Relaxed structures: BaAg2InSe4

One point defect at a time was put into BaAg2InSe4: Se vacancy; In vacancy; Ba vacancy. The perfect cell has 32 atoms. Its lattice was held, and the atoms relaxed.

A neutral Se vacancy in BaAg2InSe4 (I-42m), 32-atom cell, relaxed in r2SCAN:
31
Lattice="7.2737 7.2737 0 -7.2737 7.2737 0 0 7.2737 8.2904" pbc="T T T"
Ba 0.116 7.39 0.144
Ag -0.182 3.835 1.402
Ag -3.439 7.092 1.402
Se 5.171 9.417 1.372
Se 2.144 12.445 1.372
Se 2.088 5.01 1.499
Se -2.264 9.362 1.499
Ag 3.594 7.242 2.14
Ag -0.032 10.868 2.14
Se -1.471 13.077 2.569
Se -1.464 5.81 2.749
Se 1.557 8.831 2.718
Ba -3.553 10.994 4.112
Ba 3.678 10.952 4.082
In 0.045 7.318 4.183
In -0.553 13.995 4.731
Se -1.473 8.845 5.651
Se -5.702 13.075 5.651
Se 1.561 13.024 5.772
Se -1.524 16.109 5.772
Ag 3.7 14.581 6.174
Ag 0.034 18.247 6.174
Se 2.16 16.707 6.588
Ag 0.023 10.882 6.724
Ag -3.666 14.57 6.724
Se 2.158 9.432 6.789
Se 5.152 12.426 6.75
Se -2.065 12.482 6.81
Ba -0.012 7.262 8.192
In 3.59 18.138 8.21
In 3.665 10.938 8.257

A neutral Se vacancy in BaAg2InSe4 (I-42m), 32-atom cell, relaxed in PBEsol:
31
Lattice="7.1853 7.1853 0 -7.1853 7.1853 0 0 7.1853 8.1365" pbc="T T T"
Ba 0.109 7.294 0.145
Ag -0.221 3.807 1.376
Ag -3.378 6.964 1.376
Se 5.102 9.269 1.375
Se 2.084 12.287 1.375
Se 2.041 4.95 1.49
Se -2.235 9.226 1.49
Ag 3.537 7.126 2.049
Ag -0.06 10.722 2.049
Se -1.453 12.918 2.465
Se 1.567 8.752 2.635
Se -1.45 5.736 2.708
Ba 3.646 10.831 4.001
Ba -3.488 10.882 4.034
In 0.07 7.255 4.118
In -0.552 13.818 4.648
Se -1.469 8.767 5.573
Se -5.603 12.901 5.573
Se 1.56 12.843 5.716
Se -1.527 15.931 5.716
Ag 3.658 14.402 6.055
Ag 0.031 18.028 6.055
Se 2.107 16.477 6.404
Se 2.141 9.326 6.587
Ag 0.022 10.75 6.641
Se 5.123 12.308 6.602
Ag -3.621 14.393 6.641
Se -2.033 12.338 6.704
Ba 0.027 7.213 8.04
In 3.629 10.814 8.09
In 3.515 17.885 8.057

A neutral In vacancy in BaAg2InSe4 (I-42m), 32-atom cell, relaxed in r2SCAN:
{"group": "I-4m2", "cell": {"a": 10.287, "c": 16.581}, "sites": [["Ag", "16j", 0.2453, 0.2511, 0.874], ["Ba", "4e", 0, 0, 0.2449], ["Ba", "4f", 0, 0.5, 0.5006], ["In", "2b", 0, 0, 0.5], ["In", "2c", 0, 0.5, 0.25], ["In", "2d", 0, 0.5, 0.75], ["Se", "8i", 0, 0.2049, 0.4057], ["Se", "8i", 0, 0.2053, 0.9047], ["Se", "8i", 0, 0.2939, 0.1565], ["Se", "8i", 0, 0.2966, 0.6543]]}

A neutral In vacancy in BaAg2InSe4 (I-42m), 32-atom cell, relaxed in PBEsol:
{"group": "I-4m2", "cell": {"a": 10.161, "c": 16.273}, "sites": [["Ag", "16j", 0.2388, 0.2485, 0.8907], ["Ba", "4e", 0, 0, 0.24], ["Ba", "4f", 0, 0.5, 0.0008], ["In", "2b", 0, 0, 0.5], ["In", "2c", 0, 0.5, 0.25], ["In", "2d", 0, 0.5, 0.75], ["Se", "8i", 0, 0.1828, 0.9352], ["Se", "8i", 0, 0.2059, 0.4034], ["Se", "8i", 0, 0.2917, 0.1551], ["Se", "8i", 0, 0.2922, 0.6544]]}

A neutral Ba vacancy in BaAg2InSe4 (I-42m), 32-atom cell, relaxed in r2SCAN:
{"group": "I-4m2", "cell": {"a": 10.287, "c": 16.581}, "sites": [["Ag", "16j", 0.2477, 0.2494, 0.1225], ["Ba", "2b", 0, 0, 0.5], ["Ba", "2c", 0, 0.5, 0.25], ["Ba", "2d", 0, 0.5, 0.75], ["In", "4e", 0, 0, 0.2463], ["In", "4f", 0, 0.5, 0.5072], ["Se", "8i", 0, 0.2046, 0.6555], ["Se", "8i", 0, 0.2084, 0.1579], ["Se", "8i", 0, 0.2911, 0.9036], ["Se", "8i", 0, 0.2969, 0.41]]}

A neutral Ba vacancy in BaAg2InSe4 (I-42m), 32-atom cell, relaxed in PBEsol:
{"group": "I-4m2", "cell": {"a": 10.161, "c": 16.273}, "sites": [["Ag", "16j", 0.2484, 0.2499, 0.1231], ["Ba", "2b", 0, 0, 0.5], ["Ba", "2c", 0, 0.5, 0.25], ["Ba", "2d", 0, 0.5, 0.75], ["In", "4e", 0, 0, 0.2456], ["In", "4f", 0, 0.5, 0.5076], ["Se", "8i", 0, 0.2067, 0.6543], ["Se", "8i", 0, 0.2101, 0.1548], ["Se", "8i", 0, 0.2879, 0.9025], ["Se", "8i", 0, 0.2948, 0.4083]]}
